Computed properties of Pb2Cd2SSe3 (R3m)

The starting structure is that of CdSe (F-43m), with 1/2 of the Cd replaced by Pb and 1/4 of the Se replaced by S in one ordered arrangement.

Structure relaxed by HSE06 in our DFT code. Also run on that structure: the hybrid HISS+SOC (our DFT code). Relaxed separately: r2SCAN (our DFT code).

Computing times, on virtual CPUs of a shared AMD EPYC server
Method | k-points | One run
HSE06 (our DFT code) | 6×6×6 | 67 s on 8 CPUs
r2SCAN (our DFT code) | 6×6×6 | 85 s on 1 CPU
HISS+SOC (our DFT code) | 4×4×4 | 3.8 min on 8 CPUs
One run is the wall time to compute the 8-atom cell from scratch, at fixed geometry with those k-points, plus any analysis of its bands, orbitals and charges, which differs between methods.

A machine-learned potential finds that this structure, once disturbed, distorts and gains at least 70 meV per atom. The formation energy's elemental references include the S8 molecule. HISS is a doubly range-separated hybrid on PBE, with exact exchange only at middle range.

data_Pb2Cd2SSe3
_symmetry_space_group_name_H-M 'R3m'
_symmetry_Int_Tables_number 160
_cell_length_a 4.308
_cell_length_b 4.308
_cell_length_c 48.726
_cell_angle_alpha 90
_cell_angle_beta 90
_cell_angle_gamma 120
loop_
_atom_site_label
_atom_site_fract_x
_atom_site_fract_y
_atom_site_fract_z
S1 0 0 0.0735
Se1 0 0 0.3122
Se2 0 0 0.5504
Se3 0 0 0.8105
Cd1 0 0 0.4938
Cd2 0 0 0.7542
Pb1 0 0 0.009
Pb2 0 0 0.2464

At 0 K, PBEsol in our DFT code finds a vibration that is very soft or unstable.

Band gap (eV): HSE06 gives 1.39, r2SCAN gives 1.06, HISS+SOC gives 1.23
Formation energy (eV/atom): HSE06 gives −0.560, r2SCAN gives −0.597
Volume per atom (Å³): HSE06 gives 32.62, r2SCAN gives 32.38
Harmonic-mean hole mass (m_e): r2SCAN gives 0.70

In HSE06 the gap is indirect. SG4 in the program VASP disagrees on the formation energy, giving −0.374 eV/atom. Local-orbital PBEsol in the program CP2K disagrees on the band gap, giving 0.67 eV. mBJ in the program VASP has no result, as it failed a test of convergence.